Relaxed structures: CaSrHf2O6

In CaSrHf2O6, every Hf atom was replaced by Zr, Nb, Sn or Pb. Each began in the structure of CaSrHf2O6, and the atoms and the lattice relaxed within its symmetry.

CaSrNb2O6 (P4/mmm), unstable to distortion according to a learned potential, relaxed in PBEsol (VASP):
{"group": "P4/mmm", "cell": {"a": 5.658, "c": 3.996}, "sites": [["Ca", "1a", 0, 0, 0], ["Nb", "2e", 0, 0.5, 0.5], ["O", "2f", 0, 0.5, 0], ["O", "4k", 0.2483, 0.2483, 0.5], ["Sr", "1c", 0.5, 0.5, 0]]}

CaSrPb2O6 (P4/mmm), unstable to distortion according to a learned potential, relaxed in PBEsol (VASP):
{"group": "P4/mmm", "cell": {"a": 5.96, "c": 4.215}, "sites": [["Ca", "1a", 0, 0, 0], ["O", "2f", 0, 0.5, 0], ["O", "4k", 0.2473, 0.2473, 0.5], ["Pb", "2e", 0, 0.5, 0.5], ["Sr", "1c", 0.5, 0.5, 0]]}

CaSrPb2O6 (P4/mmm), held on the lattice of CaSrHf2O6, relaxed in PBEsol (VASP):
{"group": "P4/mmm", "cell": {"a": 5.769, "c": 4.079}, "sites": [["Ca", "1a", 0, 0, 0], ["O", "2f", 0, 0.5, 0], ["O", "4k", 0.2464, 0.2464, 0.5], ["Pb", "2e", 0, 0.5, 0.5], ["Sr", "1c", 0.5, 0.5, 0]]}
